Relaxed structures: Ti3WCo2

One point defect at a time was put into Ti3WCo2: Ti vacancy (14-fold site); Co vacancy. The perfect cell has 24 atoms. Its lattice was held, and the atoms relaxed.

A neutral Ti vacancy (14-fold site) in Ti3WCo2 (P4/mmm), 24-atom cell, relaxed in r2SCAN:
{"group": "I4mm", "cell": {"a": 6.08, "c": 18.106}, "sites": [["Co", "8c", 0.2429, 0.2429, 0.5755], ["Co", "8c", 0.2458, 0.2458, 0.9224], ["Ti", "2a", 0, 0, 0.012], ["Ti", "2a", 0, 0, 0.3451], ["Ti", "2a", 0, 0, 0.5036], ["Ti", "2a", 0, 0, 0.6649], ["Ti", "2a", 0, 0, 0.8419], ["Ti", "4b", 0, 0.5, 0.1585], ["Ti", "4b", 0, 0.5, 0.3367], ["Ti", "4b", 0, 0.5, 0.4993], ["W", "8c", 0.2406, 0.2406, 0.2477]]}

A neutral Ti vacancy (14-fold site) in Ti3WCo2 (P4/mmm), 24-atom cell, relaxed in PBEsol:
{"group": "I4mm", "cell": {"a": 6.046, "c": 17.934}, "sites": [["Co", "8c", 0.2436, 0.2436, 0.576], ["Co", "8c", 0.2454, 0.2454, 0.9221], ["Ti", "2a", 0, 0, 0.0123], ["Ti", "2a", 0, 0, 0.3453], ["Ti", "2a", 0, 0, 0.5036], ["Ti", "2a", 0, 0, 0.6646], ["Ti", "2a", 0, 0, 0.8416], ["Ti", "4b", 0, 0.5, 0.1585], ["Ti", "4b", 0, 0.5, 0.3369], ["Ti", "4b", 0, 0.5, 0.4992], ["W", "8c", 0.2409, 0.2409, 0.2474]]}

A neutral Ti vacancy (14-fold site) in Ti3WCo2 (P4/mmm), 24-atom cell, relaxed in r2SCAN+rVV10:
{"group": "I4mm", "cell": {"a": 6.063, "c": 18.057}, "sites": [["Co", "8c", 0.2432, 0.2432, 0.5757], ["Co", "8c", 0.2458, 0.2458, 0.9224], ["Ti", "2a", 0, 0, 0.0121], ["Ti", "2a", 0, 0, 0.3452], ["Ti", "2a", 0, 0, 0.5036], ["Ti", "2a", 0, 0, 0.6647], ["Ti", "2a", 0, 0, 0.8418], ["Ti", "4b", 0, 0.5, 0.1583], ["Ti", "4b", 0, 0.5, 0.3368], ["Ti", "4b", 0, 0.5, 0.4992], ["W", "8c", 0.2404, 0.2404, 0.2476]]}

A neutral Co vacancy in Ti3WCo2 (P4/mmm), 24-atom cell, relaxed in r2SCAN:
{"group": "I4mm", "cell": {"a": 6.08, "c": 18.106}, "sites": [["Co", "2a", 0, 0, 0.1708], ["Co", "2a", 0, 0, 0.6761], ["Co", "2a", 0, 0, 0.8268], ["Co", "4b", 0, 0.5, 0.1727], ["Co", "4b", 0, 0.5, 0.3265], ["Ti", "8c", 0.2443, 0.2443, 0.4098], ["Ti", "8c", 0.2453, 0.2453, 0.2517], ["Ti", "8c", 0.2492, 0.2492, 0.089], ["W", "2a", 0, 0, 0.5038], ["W", "2a", 0, 0, 0.9983], ["W", "4b", 0, 0.5, 0.4985]]}

A neutral Co vacancy in Ti3WCo2 (P4/mmm), 24-atom cell, relaxed in PBEsol:
{"group": "I4mm", "cell": {"a": 6.046, "c": 17.934}, "sites": [["Co", "2a", 0, 0, 0.1705], ["Co", "2a", 0, 0, 0.6762], ["Co", "2a", 0, 0, 0.8272], ["Co", "4b", 0, 0.5, 0.1726], ["Co", "4b", 0, 0.5, 0.3268], ["Ti", "8c", 0.2446, 0.2446, 0.4098], ["Ti", "8c", 0.2457, 0.2457, 0.2516], ["Ti", "8c", 0.2492, 0.2492, 0.0891], ["W", "2a", 0, 0, 0.5038], ["W", "2a", 0, 0, 0.9982], ["W", "4b", 0, 0.5, 0.4983]]}

A neutral Co vacancy in Ti3WCo2 (P4/mmm), 24-atom cell, relaxed in r2SCAN+rVV10:
{"group": "I4mm", "cell": {"a": 6.063, "c": 18.057}, "sites": [["Co", "2a", 0, 0, 0.1707], ["Co", "2a", 0, 0, 0.6761], ["Co", "2a", 0, 0, 0.8268], ["Co", "4b", 0, 0.5, 0.1727], ["Co", "4b", 0, 0.5, 0.3266], ["Ti", "8c", 0.2442, 0.2442, 0.4096], ["Ti", "8c", 0.2452, 0.2452, 0.2517], ["Ti", "8c", 0.2492, 0.2492, 0.0891], ["W", "2a", 0, 0, 0.5039], ["W", "2a", 0, 0, 0.9983], ["W", "4b", 0, 0.5, 0.4985]]}
